Monoclinic Ag2In5Sn from first principles

The starting structure is that of In (P6_3/mmc), with 1/8 of the In replaced by Sn and 1/4 of the In replaced by Ag in one ordered arrangement.

How was it computed?
Structure relaxed by PBEsol in our DFT code. Relaxed separately: the machine-learned potential MACE-MPA-0.

Computing times, on virtual CPUs of a shared AMD EPYC server
Method | k-points | One run
PBEsol (our DFT code) | 11×7×11 | 2.5 min on 2 CPUs
r2SCAN (VASP) | 11×7×11 | not given
HSE06 (our DFT code) | 10×7×10 | 2.2 min on 16 CPUs
HSEsol (our DFT code) | 10×7×10 | 2.6 min on 16 CPUs
MACE-MPA-0 | n/a | under 1 s on 1 CPU
One run is the wall time to compute the 8-atom cell from scratch, at fixed geometry with those k-points, plus any analysis of its bands, orbitals and charges, which differs between methods.

The density of states is a broadened average over interpolated bands, and can be 20% or more from the value at the Fermi level itself.

What does the calculation predict?
Property | Method and value
Formation energy (eV/atom) | PBEsol gives 0.024, MACE-MPA-0 gives 0.030
Volume per atom (Å³) | PBEsol gives 22.96, MACE-MPA-0 gives 24.57
Bulk modulus (GPa) | PBEsol gives 49
Density of states at E_F (states/eV per atom) | PBEsol gives 0.39
Shear modulus (GPa) | PBEsol gives 7
Debye temperature from elasticity (K) | PBEsol gives 107
Highest phonon at Γ (cm⁻¹) | PBEsol gives 141, MACE-MPA-0 gives 119

It has no band gap in PBEsol. It has none in HSE06 or HSEsol either.

What is known of its stability?
At 0 K, PBEsol finds no imaginary vibration at the zone centre, though MACE-MPA-0 finds a vibration that is very soft or unstable. In PBEsol it is unstable against its elements.

Where are the atoms?
The crystal is monoclinic (Cm). Its primitive cell in POSCAR format:
Ag2In5Sn
1.0
0 3.1952 0
-1.4315 0 5.3812
10.6743 -1.5976 0.0315
Ag In Sn
2 5 1
Direct
0.3819 0.7731 0.7639
0.2433 0.1436 0.4866
0.9934 0.0714 0.9867
0.7643 0.6879 0.5287
0.4947 0.5673 0.9894
0.8606 0.2691 0.7213
0.1269 0.7375 0.2539
0.6348 0.25 0.2696